Computed properties of MoVSTe3 (P3m1)

The starting structure is that of MoTe2 (P6_3/mmc), with 1/2 of the Mo replaced by V and 1/4 of the Te replaced by S in one ordered arrangement.

Method
We optimised the atoms and lattice with plane-wave PBE+D3(BJ) in GPAW, keeping the symmetry. We then ran r2SCAN+rVV10 (VASP), LDA (VASP) and all-electron LDA (VWN) (FLEUR) on the result.

Computing times, on virtual CPUs of a shared server
Method | k-points | One run
PBE+D3(BJ) (GPAW) | 13×13×3 | 2.6 min on 6 CPUs
LDA (VASP) | 13×13×3 | not given
LDA (VWN) (FLEUR) | 13×13×3 | not given
r2SCAN+rVV10 (VASP) | 13×13×3 | not given
One run is the wall time to compute the 6-atom cell from scratch, at fixed geometry with those k-points, plus any analysis of its bands, orbitals and charges, which differs between methods.

The density of states is a broadened average over interpolated bands, and can be 20% or more from the value at the Fermi level itself. The formation energy's elemental references include the S8 molecule. Bulk MoVSTe3 was computed with parallel spins. At its relaxed geometry under PBE+D3(BJ), one antiparallel start ends about 45 meV per magnetic atom higher, and no other order was tried.

Structure
data_MoVSTe3
_symmetry_space_group_name_H-M 'P3m1'
_symmetry_Int_Tables_number 156
_cell_length_a 3.415
_cell_length_b 3.415
_cell_length_c 13.058
_cell_angle_alpha 90
_cell_angle_beta 90
_cell_angle_gamma 120
loop_
_atom_site_label
_atom_site_fract_x
_atom_site_fract_y
_atom_site_fract_z
S1 0.6667 0.3333 0.8722
V1 0.3333 0.6667 0.7726
Mo1 0.6667 0.3333 0.2417
Te1 0.3333 0.6667 0.383
Te2 0.6667 0.3333 0.6301
Te3 0.3333 0.6667 0.1004

Properties
Method | Formation energy (eV/atom) | Spin moment per atom (μB) | Volume per atom (Å³) | Density of states at E_F (states/eV per atom)
PBE+D3(BJ) | −0.456 | 0.13 | 21.98 | 0.45
r2SCAN+rVV10 | n/a | 0.17 | n/a | 0.20
LDA | n/a | 0.11 | n/a | 0.58
LDA (VWN) | n/a | 0.07 | n/a | 0.58

It has no band gap in PBE+D3(BJ), and the states at the Fermi level are mainly V d and Mo d.